Trigonal GeSiC3 from first principles

The starting structure is that of C (Fd-3m), with 1/5 of the C replaced by Ge and 1/5 of the C replaced by Si in one ordered arrangement.

r2SCAN+rVV10: meta-GGA DFT (our DFT code), gave the structure
HSE06: hybrid DFT (our DFT code), at the r2SCAN+rVV10 geometry
rVV10: plane-wave DFT (our DFT code), relaxed for itself

Computing times, on virtual CPUs of a shared AMD EPYC server
Method | k-points | One run
r2SCAN+rVV10 (our DFT code) | 12×12×12 | 95 s on 1 CPU
r2SCAN+rVV10 (VASP) | 12×12×12 | not given
rVV10 (our DFT code) | 12×12×12 | 55 s on 1 CPU
SCAN+rVV10 (VASP) | 12×12×12 | not given
r2SCAN (VASP) | 12×12×12 | not given
HSE06 (our DFT code) | 7×7×7 | 30 s on 4 CPUs
One run is the wall time to compute the 10-atom cell from scratch, at fixed geometry with those k-points, plus any analysis of its bands, orbitals and charges, which differs between methods.

The formation energy's elemental references include diamond-cubic C. The hardness isn't simulated, but is estimated as 0.151 times the shear modulus, by Teter's empirical rule. In tests on known covalent crystals, that was typically within 20% of the measured hardness, and at times 50% off. It leaves out the hardening of real samples by alloying, dopants and other defects.

Band gap (eV): r2SCAN+rVV10 gives 0.23, HSE06 gives 0.76, rVV10 gives 0.27
Formation energy (eV/atom): r2SCAN+rVV10 gives 0.396, rVV10 gives 0.438
Volume per atom (Å³): r2SCAN+rVV10 gives 10.27, rVV10 gives 10.64
Bulk modulus (GPa): rVV10 gives 189
Vickers hardness estimate (GPa): rVV10 gives 20.9
Shear modulus (GPa): rVV10 gives 139

At 0 K, r2SCAN+rVV10 finds no imaginary vibration at the zone centre. In r2SCAN+rVV10 it is unstable against its elements.

The crystal is trigonal (R-3m). Its primitive cell in extended XYZ format, in Å:
10
Lattice="1.5307 2.6513 0 -1.5307 2.6513 0 0 -1.7675 12.6487" pbc="T T T"
C 0 3.535 4.528
C 0 1.768 1.824
C 0 1.768 10.825
C 0 0 8.12
C 0 0 6.606
C 0 3.535 6.042
Si 0 0 1.192
Si 0 3.535 11.457
Ge 0 1.768 3.802
Ge 0 1.768 8.847